Computed properties of SnHg4S5 (P3m1)

SnHg4S5 was modelled from MgHg4S5 (P3m1) by rearranging the Mg and Hg atoms into a pattern of space group P3m1, then replacing Mg by Sn.

Method
Structure relaxed by r2SCAN in the program VASP. Relaxed separately: PBEsol (Quantum ESPRESSO).

Computing times, on virtual CPUs of a shared Intel Xeon server
Method | k-points | One run
r2SCAN (VASP) | 9×9×1 | not given
r2SCAN (GPAW) | 9×9×1 | 41 min on 8 CPUs
PBEsol (Quantum ESPRESSO) | 9×9×1 | not given
HSE06 (VASP) | 8×8×1 | not given
One run is the wall time to compute the 20-atom cell from scratch, at fixed geometry with those k-points, plus any analysis of its bands, orbitals and charges, which differs between methods. HSE06 (VASP) takes its exact exchange from every second k-point along each axis.

An atom moved by 0.9 Å as the cell relaxed, so its bonds may not be those that it was built with. A machine-learned potential finds that this structure, once disturbed, distorts and gains at least 23 meV per atom. The formation energy's elemental references include the S8 molecule. The density of states is a broadened average over interpolated bands, and can be 20% or more from the value at the Fermi level itself.

Structure
The crystal is trigonal, P3m1 (No. 156), with a = 4.199 Å, c = 35.983 Å. Its sites are Sn 1a (0, 0, 0.9883), 1b (1/3, 2/3, 0.1082); Hg 1a (0, 0, 0.2172), 1a (0, 0, 0.4072), 1a (0, 0, 0.5973), 1a (0, 0, 0.7874), 1b (1/3, 2/3, 0.3123), 1b (1/3, 2/3, 0.5022), 1b (1/3, 2/3, 0.6923), 1b (1/3, 2/3, 0.8822); S 1a (0, 0, 0.1435), 1a (0, 0, 0.3342), 1a (0, 0, 0.5245), 1a (0, 0, 0.7147), 1a (0, 0, 0.9054), 1b (1/3, 2/3, 0.0248), 1b (1/3, 2/3, 0.2391), 1b (1/3, 2/3, 0.4294), 1b (1/3, 2/3, 0.6196), 1b (1/3, 2/3, 0.8096).

Properties
Property | r2SCAN | PBEsol
Formation energy (eV/atom) | −0.183 | −0.176
Volume per atom (Å³) | 27.47 | 26.63
Density of states within 0.4 eV of E_F (states/eV per atom) | 0.12 | 0.13

It has no band gap in r2SCAN, and the states at the Fermi level are mainly S p and Sn s. In GPAW, r2SCAN gives a formation energy of −0.235 eV/atom.

Stability
At 0 K, the machine-learned potential PET-OMAD-S finds it unstable, with imaginary vibration at the zone centre (down to 38i cm⁻¹).